Relaxed structures: NaHfGa8

Films of NaHfGa8 with (010) faces were cut to different thicknesses. Each has the bulk's composition, and bare surfaces. Indices refer to the conventional cell of the ordered crystal (C2/m). The in-plane lattice was held at the bulk's, and all atoms relaxed.

NaHfGa8 (C2/m), relaxed in PBEsol (GPAW):
{"group": "C2/m", "cell": {"a": 13.064, "b": 4.494, "c": 6.867, "beta": 110.74}, "sites": [["Ga", "4i", 0.0829, 0.5, 0.8381], ["Ga", "4i", 0.1325, 0.5, 0.2688], ["Ga", "4i", 0.1923, 0, 0.8842], ["Ga", "4i", 0.2471, 0, 0.3237], ["Hf", "2a", 0, 0, 0], ["Na", "2c", 0, 0, 0.5]]}

The (010) surface of NaHfGa8 (C2/m), 4.5 Å film, relaxed in PBEsol (GPAW):
20
Lattice="12.4202 0.0012 0 -1.2386 6.7541 0 0 0 15.2475" pbc="T T F"
Na 6.21 0.001 5.716
Ga 8.067 3.008 6.173
Ga 3.114 3.747 6.173
Ga 3.013 0.937 6.362
Ga 8.169 5.819 6.362
Ga 10.375 1.644 6.673
Ga 0.807 5.112 6.673
Ga 0.776 2.458 6.816
Ga 10.406 4.298 6.816
Hf 5.591 3.378 7.494
Hf 0 0 7.753
Ga 4.815 0.92 8.432
Ga 6.367 5.835 8.432
Ga 7.636 1.735 8.575
Ga 3.545 5.02 8.575
Ga 2.578 2.441 8.886
Ga 8.604 4.314 8.886
Ga 9.944 0.371 9.074
Ga 1.238 6.385 9.074
Na -0.619 3.377 9.532

The (010) surface of NaHfGa8 (C2/m), 6.7 Å film, relaxed in PBEsol (GPAW):
30
Lattice="12.4202 0.0012 0 -1.2386 6.7541 0 0 0 17.495" pbc="T T F"
Na 6.21 0.001 5.961
Ga 3.534 1.834 6.12
Ga 7.648 4.921 6.12
Ga 10.799 1.155 6.394
Ga 0.382 5.6 6.394
Ga 1.054 1.525 6.603
Ga 8.504 2.454 6.599
Ga 2.677 4.301 6.599
Ga 10.128 5.23 6.603
Hf 5.591 3.378 7.256
Hf 0 0 8.747
Ga 9.717 0.868 8.747
Ga 4.511 1.107 8.747
Ga 7.158 1.531 8.747
Ga 2.36 2.614 8.747
Na -0.619 3.377 8.747
Ga 8.822 4.141 8.747
Ga 4.023 5.225 8.747
Ga 6.671 5.648 8.747
Ga 1.464 5.888 8.747
Hf 5.591 3.378 10.239
Ga 1.054 1.525 10.892
Ga 8.504 2.454 10.896
Ga 2.677 4.301 10.896
Ga 10.128 5.23 10.892
Ga 10.799 1.155 11.101
Ga 0.382 5.6 11.101
Ga 3.534 1.834 11.375
Ga 7.648 4.921 11.375
Na 6.21 0.001 11.534

The (010) surface of NaHfGa8 (C2/m), 9.0 Å film, relaxed in PBEsol (GPAW):
40
Lattice="12.4202 0.0012 0 -1.2386 6.7541 0 0 0 19.7425" pbc="T T F"
Na 6.21 0.001 6.05
Ga 10.257 0.877 6.201
Ga 0.924 5.879 6.201
Ga 3.564 1.534 6.305
Ga 7.617 5.221 6.305
Ga 0.542 1.215 6.471
Ga 10.639 5.54 6.471
Ga 8.477 2.727 6.754
Ga 2.705 4.028 6.754
Hf 5.591 3.378 7.341
Na -0.619 3.377 8.193
Ga 2.01 1.96 8.536
Ga 9.172 4.796 8.536
Ga 9.715 0.744 8.815
Ga 4.67 1.093 8.811
Ga 7.241 1.614 8.787
Ga 3.94 5.141 8.787
Ga 6.512 5.662 8.811
Ga 1.466 6.011 8.815
Hf 0 0 9.299
Hf 5.591 3.378 10.444
Ga 0.921 2.285 10.931
Ga 8.296 2.635 10.928
Ga 2.886 4.12 10.928
Ga 10.26 4.471 10.931
Ga 10.77 1.765 10.956
Ga 0.412 4.99 10.956
Ga 3.581 1.418 11.206
Ga 7.601 5.337 11.206
Na 6.21 0.001 11.549
Hf 0 0 12.401
Ga 9.534 0.652 12.988
Ga 1.647 6.104 12.988
Ga 5.048 2.163 13.272
Ga 6.133 4.592 13.272
Ga 2.026 1.843 13.437
Ga 9.155 4.912 13.437
Ga 7.754 2.502 13.541
Ga 3.428 4.253 13.541
Na -0.619 3.377 13.693
